Relaxed structures: B4N2PAs

A uniaxial stress strained B4N2PAs along [11-20]. Positive strain is tensile. Indices refer to the conventional cell of the ordered crystal (R3m). The atoms and the rest of the lattice relaxed, so that the only stress is the imposed one.

B4N2PAs (R3m), relaxed in r2SCAN:
{"group": "R3m", "cell": {"a": 2.971, "c": 29.009}, "sites": [["As", "3a", 0, 0, 0.058], ["B", "3a", 0, 0, 0.2505], ["B", "3a", 0, 0, 0.512], ["B", "3a", 0, 0, 0.7533], ["B", "3a", 0, 0, 0.9872], ["N", "3a", 0, 0, 0.3033], ["N", "3a", 0, 0, 0.5664], ["P", "3a", 0, 0, 0.8194]]}

B4N2PAs (R3m), +0.8% uniaxial strain along [11-20], relaxed in r2SCAN:
{"group": "Cm", "cell": {"a": 5.129, "b": 2.994, "c": 9.812, "beta": 99.93}, "sites": [["As", "2a", 0.0589, 0, 0.1741], ["B", "2a", 0.0098, 0.5, 0.5358], ["B", "2a", 0.2525, 0.5, 0.2596], ["B", "2a", 0.2529, 0, 0.7516], ["B", "2a", 0.491, 0.5, 0.9616], ["N", "2a", 0.0636, 0.5, 0.6991], ["N", "2a", 0.3026, 0, 0.9099], ["P", "2a", 0.3186, 0.5, 0.4582]]}

B4N2PAs (R3m), +0.8% uniaxial strain along [11-20], relaxed in PBEsol:
{"group": "Cm", "cell": {"a": 5.099, "b": 2.975, "c": 9.817, "beta": 99.94}, "sites": [["As", "2a", 0.0584, 0, 0.1729], ["B", "2a", 0.0108, 0.5, 0.5373], ["B", "2a", 0.2521, 0, 0.7511], ["B", "2a", 0.2526, 0.5, 0.2607], ["B", "2a", 0.4894, 0.5, 0.9602], ["N", "2a", 0.0648, 0.5, 0.6997], ["N", "2a", 0.3029, 0, 0.9099], ["P", "2a", 0.319, 0.5, 0.4582]]}

B4N2PAs (R3m), +0.8% uniaxial strain along [11-20], relaxed in HSE06:
{"group": "Cm", "cell": {"a": 5.104, "b": 2.978, "c": 9.794, "beta": 99.96}, "sites": [["As", "2a", 0.0586, 0, 0.1737], ["B", "2a", 0.0107, 0.5, 0.5368], ["B", "2a", 0.2522, 0, 0.7512], ["B", "2a", 0.2525, 0.5, 0.26], ["B", "2a", 0.4895, 0.5, 0.9605], ["N", "2a", 0.0646, 0.5, 0.6995], ["N", "2a", 0.3029, 0, 0.9099], ["P", "2a", 0.319, 0.5, 0.4584]]}

B4N2PAs (R3m), +1.6% uniaxial strain along [11-20], relaxed in r2SCAN:
{"group": "Cm", "cell": {"a": 5.117, "b": 3.018, "c": 9.802, "beta": 99.83}, "sites": [["As", "2a", 0.0598, 0, 0.1743], ["B", "2a", 0.0079, 0.5, 0.5357], ["B", "2a", 0.2518, 0.5, 0.2594], ["B", "2a", 0.2551, 0, 0.7517], ["B", "2a", 0.4944, 0.5, 0.9617], ["N", "2a", 0.0613, 0.5, 0.699], ["N", "2a", 0.3021, 0, 0.9099], ["P", "2a", 0.3178, 0.5, 0.4582]]}

B4N2PAs (R3m), +1.6% uniaxial strain along [11-20], relaxed in PBEsol:
{"group": "Cm", "cell": {"a": 5.088, "b": 2.998, "c": 9.808, "beta": 99.91}, "sites": [["As", "2a", 0.0591, 0, 0.1731], ["B", "2a", 0.0092, 0.5, 0.5371], ["B", "2a", 0.2518, 0.5, 0.2604], ["B", "2a", 0.2537, 0, 0.7512], ["B", "2a", 0.4919, 0.5, 0.9604], ["N", "2a", 0.0632, 0.5, 0.6996], ["N", "2a", 0.3025, 0, 0.91], ["P", "2a", 0.3187, 0.5, 0.4582]]}

B4N2PAs (R3m), +1.6% uniaxial strain along [11-20], relaxed in HSE06:
{"group": "Cm", "cell": {"a": 5.093, "b": 3.001, "c": 9.786, "beta": 99.91}, "sites": [["As", "2a", 0.0592, 0, 0.1738], ["B", "2a", 0.0091, 0.5, 0.5366], ["B", "2a", 0.2518, 0.5, 0.2598], ["B", "2a", 0.254, 0, 0.7513], ["B", "2a", 0.492, 0.5, 0.9607], ["N", "2a", 0.0629, 0.5, 0.6994], ["N", "2a", 0.3025, 0, 0.9099], ["P", "2a", 0.3185, 0.5, 0.4584]]}

B4N2PAs (R3m), +2.4% uniaxial strain along [11-20], relaxed in r2SCAN:
{"group": "Cm", "cell": {"a": 5.108, "b": 3.042, "c": 9.794, "beta": 99.75}, "sites": [["As", "2a", 0.0606, 0, 0.1744], ["B", "2a", 0.0061, 0.5, 0.5355], ["B", "2a", 0.2511, 0.5, 0.2592], ["B", "2a", 0.257, 0, 0.7519], ["B", "2a", 0.4975, 0.5, 0.9619], ["N", "2a", 0.059, 0.5, 0.6989], ["N", "2a", 0.3015, 0, 0.9099], ["P", "2a", 0.3171, 0.5, 0.4583]]}

B4N2PAs (R3m), +2.4% uniaxial strain along [11-20], relaxed in PBEsol:
{"group": "Cm", "cell": {"a": 5.079, "b": 3.022, "c": 9.799, "beta": 99.88}, "sites": [["As", "2a", 0.0598, 0, 0.1733], ["B", "2a", 0.0077, 0.5, 0.5369], ["B", "2a", 0.251, 0.5, 0.2602], ["B", "2a", 0.2553, 0, 0.7513], ["B", "2a", 0.4942, 0.5, 0.9605], ["N", "2a", 0.0616, 0.5, 0.6995], ["N", "2a", 0.3022, 0, 0.91], ["P", "2a", 0.3182, 0.5, 0.4583]]}

B4N2PAs (R3m), +2.4% uniaxial strain along [11-20], relaxed in HSE06:
{"group": "Cm", "cell": {"a": 5.085, "b": 3.025, "c": 9.777, "beta": 99.86}, "sites": [["As", "2a", 0.0599, 0, 0.174], ["B", "2a", 0.0076, 0.5, 0.5364], ["B", "2a", 0.251, 0.5, 0.2596], ["B", "2a", 0.2556, 0, 0.7514], ["B", "2a", 0.4944, 0.5, 0.9608], ["N", "2a", 0.0612, 0.5, 0.6993], ["N", "2a", 0.3021, 0, 0.9099], ["P", "2a", 0.3181, 0.5, 0.4585]]}

B4N2PAs (R3m), +2.4% uniaxial strain along [11-20], other dimensions held, relaxed in r2SCAN:
{"group": "Cm", "cell": {"a": 5.145, "b": 3.042, "c": 9.821, "beta": 100.06}, "sites": [["As", "2a", 0.06, 0, 0.1746], ["B", "2a", 0.0071, 0.5, 0.5354], ["B", "2a", 0.2518, 0.5, 0.2591], ["B", "2a", 0.2557, 0, 0.7519], ["B", "2a", 0.4959, 0.5, 0.9619], ["N", "2a", 0.0602, 0.5, 0.6988], ["N", "2a", 0.3021, 0, 0.9098], ["P", "2a", 0.3172, 0.5, 0.4584]]}

B4N2PAs (R3m), +2.4% uniaxial strain along [11-20], other dimensions held, relaxed in PBEsol:
{"group": "Cm", "cell": {"a": 5.111, "b": 3.022, "c": 9.827, "beta": 99.98}, "sites": [["As", "2a", 0.0595, 0, 0.1736], ["B", "2a", 0.0084, 0.5, 0.5367], ["B", "2a", 0.2516, 0.5, 0.2601], ["B", "2a", 0.2545, 0, 0.7513], ["B", "2a", 0.4934, 0.5, 0.9607], ["N", "2a", 0.0621, 0.5, 0.6994], ["N", "2a", 0.3024, 0, 0.9098], ["P", "2a", 0.3182, 0.5, 0.4584]]}

B4N2PAs (R3m), +2.4% uniaxial strain along [11-20], other dimensions held, relaxed in HSE06:
{"group": "Cm", "cell": {"a": 5.117, "b": 3.025, "c": 9.801, "beta": 100.02}, "sites": [["As", "2a", 0.0595, 0, 0.1742], ["B", "2a", 0.0083, 0.5, 0.5364], ["B", "2a", 0.2516, 0.5, 0.2595], ["B", "2a", 0.2547, 0, 0.7515], ["B", "2a", 0.4935, 0.5, 0.9609], ["N", "2a", 0.0618, 0.5, 0.6992], ["N", "2a", 0.3024, 0, 0.9098], ["P", "2a", 0.3181, 0.5, 0.4586]]}
